Relaxed structures: GeSb2Se4

One point defect at a time was put into strained GeSb2Se4: Se vacancy (next to 3 Ge and 3 Se); Ge-on-Sb antisite; Ge interstitial. The perfect cell has 28 atoms. Its lattice was held, and the atoms relaxed.

GeSb2Se4 (R-3m), under +1.5% of biaxial strain in the (0001) plane (on the ordered crystal's own axes), relaxed in PBEsol:
{"group": "R-3m", "cell": {"a": 3.913, "c": 37.352}, "sites": [["Ge", "3a", 0, 0, 0], ["Sb", "6c", 0, 0, 0.1356], ["Se", "6c", 0, 0, 0.2936], ["Se", "6c", 0, 0, 0.4245]]}

A neutral Se vacancy (next to 3 Ge and 3 Se) in GeSb2Se4 (R-3m), under +1.5% of biaxial strain in the (0001) plane (on the ordered crystal's own axes), 28-atom cell, relaxed in PBEsol:
27
Lattice="-7.8269 0 0 -3.9134 6.7783 0 -3.9134 -2.2594 -12.4507" pbc="T T T"
Ge -11.743 -2.176 -12.378
Se -11.743 0.039 -11.134
Se -7.829 0.025 -11.115
Se -13.736 3.446 -11.123
Se -9.75 3.446 -11.123
Se -11.743 2.254 -9.005
Se -9.844 -1.184 -8.874
Se -5.815 -1.184 -8.874
Se -7.829 2.337 -8.848
Sb -11.743 4.493 -7.487
Sb -9.724 1.104 -7.393
Sb -5.935 1.104 -7.393
Sb -7.829 4.586 -6.856
Sb -7.829 -0.116 -5.162
Sb -9.989 3.264 -5.062
Sb -5.67 3.264 -5.062
Sb -3.916 0.266 -4.951
Se -7.829 2.205 -3.733
Se -9.678 5.556 -3.497
Se -5.981 5.556 -3.497
Se -3.916 2.445 -2.574
Se -7.829 4.546 -1.814
Se -5.848 1.131 -1.652
Se -1.984 1.131 -1.652
Ge -3.916 0.012 -0.051
Ge -5.871 3.32 -0.078
Ge -1.961 3.32 -0.078

A neutral Ge-on-Sb antisite in GeSb2Se4 (R-3m), under +1.5% of biaxial strain in the (0001) plane (on the ordered crystal's own axes), 28-atom cell, relaxed in PBEsol:
{"group": "R3m", "cell": {"a": 7.827, "c": 37.352}, "sites": [["Ge", "3a", 0, 0, 0.4978], ["Ge", "3a", 0, 0, 0.6336], ["Ge", "9b", 0.1673, 0.3345, 0.8335], ["Sb", "3a", 0, 0, 0.3653], ["Sb", "9b", 0.0066, 0.5033, 0.6382], ["Sb", "9b", 0.0191, 0.5095, 0.3637], ["Se", "3a", 0, 0, 0.0673], ["Se", "3a", 0, 0, 0.2031], ["Se", "3a", 0, 0, 0.791], ["Se", "3a", 0, 0, 0.9253], ["Se", "9b", 0.0025, 0.5013, 0.0781], ["Se", "9b", 0.1674, 0.3348, 0.5377], ["Se", "9b", 0.1675, 0.335, 0.1241], ["Se", "9b", 0.1722, 0.3443, 0.2635]]}

A neutral Ge interstitial in GeSb2Se4 (R-3m), under +1.5% of biaxial strain in the (0001) plane (on the ordered crystal's own axes), 28-atom cell, relaxed in PBEsol:
29
Lattice="-7.8269 0 0 -3.9134 6.7783 0 -3.9134 -2.2594 -12.4507" pbc="T T T"
Ge -7.804 -2.252 -12.433
Ge -9.595 1.021 -12.433
Ge -5.866 1.106 -12.433
Ge -7.691 4.44 -11.969
Se -11.68 -0.025 -10.988
Se -7.811 -0.009 -10.954
Se -9.732 3.349 -10.988
Se -13.655 3.365 -10.847
Se -5.773 -1.186 -9.486
Se -9.701 -1.091 -8.849
Se -11.583 2.169 -8.831
Se -7.82 2.169 -8.849
Sb -5.791 0.921 -7.547
Sb -11.52 4.555 -7.547
Sb -7.891 4.556 -7.517
Sb -9.654 1.055 -7.018
Sb -5.77 3.331 -5.678
Sb -7.505 -0.186 -5.19
Sb -4.048 -0.173 -5.162
Sb -9.701 3.592 -5.162
Se -7.686 2.269 -3.936
Se -3.934 2.271 -3.931
Se -5.808 5.522 -3.936
Se -9.475 5.471 -2.883
Ge -7.956 0.074 -2.003
Se -2.251 1.299 -1.604
Se -5.634 1.251 -1.494
Se -3.901 4.254 -1.494
Se -7.786 4.495 -1.452
